Relaxed structures: CdCo2O3

Biaxial strain was applied to CdCo2O3 in the (001) plane. Positive strain is tensile. Indices refer to the conventional cell of the ordered crystal (C2/m). The atoms and the rest of the lattice relaxed, so that the only stress is the imposed one.

CdCo2O3 (C2/m), -1% biaxial strain in the (001) plane, spin-polarized, relaxed in PBE (Quantum ESPRESSO):
{"group": "C2/m", "cell": {"a": 5.49, "b": 3.104, "c": 7.488, "beta": 91.74}, "sites": [["Cd", "2c", 0, 0, 0.5], ["Co", "4i", 0.1812, 0.5, 0.8613], ["O", "2a", 0, 0, 0], ["O", "4i", 0.1579, 0.5, 0.2956]]}

CdCo2O3 (C2/m), +1% biaxial strain in the (001) plane, spin-polarized, relaxed in PBE (Quantum ESPRESSO):
{"group": "C2/m", "cell": {"a": 5.601, "b": 3.167, "c": 7.309, "beta": 91.61}, "sites": [["Cd", "2c", 0, 0, 0.5], ["Co", "4i", 0.1821, 0.5, 0.8626], ["O", "2a", 0, 0, 0], ["O", "4i", 0.1599, 0.5, 0.2962]]}

CdCo2O3 (C2/m), +2% biaxial strain in the (001) plane, spin-polarized, relaxed in PBE (Quantum ESPRESSO):
{"group": "C2/m", "cell": {"a": 15.384, "b": 3.198, "c": 5.656, "beta": 110.08}, "sites": [["Cd", "2a", 0, 0, 0], ["Cd", "2d", 0, 0.5, 0.5], ["Co", "4i", 0.1815, 0.5, 0.9986], ["Co", "4i", 0.1815, 0, 0.4985], ["O", "4i", 0.1018, 0.5, 0.2634], ["O", "4i", 0.1018, 0, 0.7635], ["O", "4i", 0.25, 0, 0.2501]]}

CdCo2O3 (C2/m), +2% biaxial strain in the (001) plane, other dimensions held, spin-polarized, relaxed in PBE (Quantum ESPRESSO):
{"group": "C2/m", "cell": {"a": 5.658, "b": 3.198, "c": 7.395, "beta": 91.7}, "sites": [["Cd", "2c", 0, 0, 0.5], ["Co", "4i", 0.1834, 0.5, 0.8625], ["O", "2a", 0, 0, 0], ["O", "4i", 0.1586, 0.5, 0.2963]]}
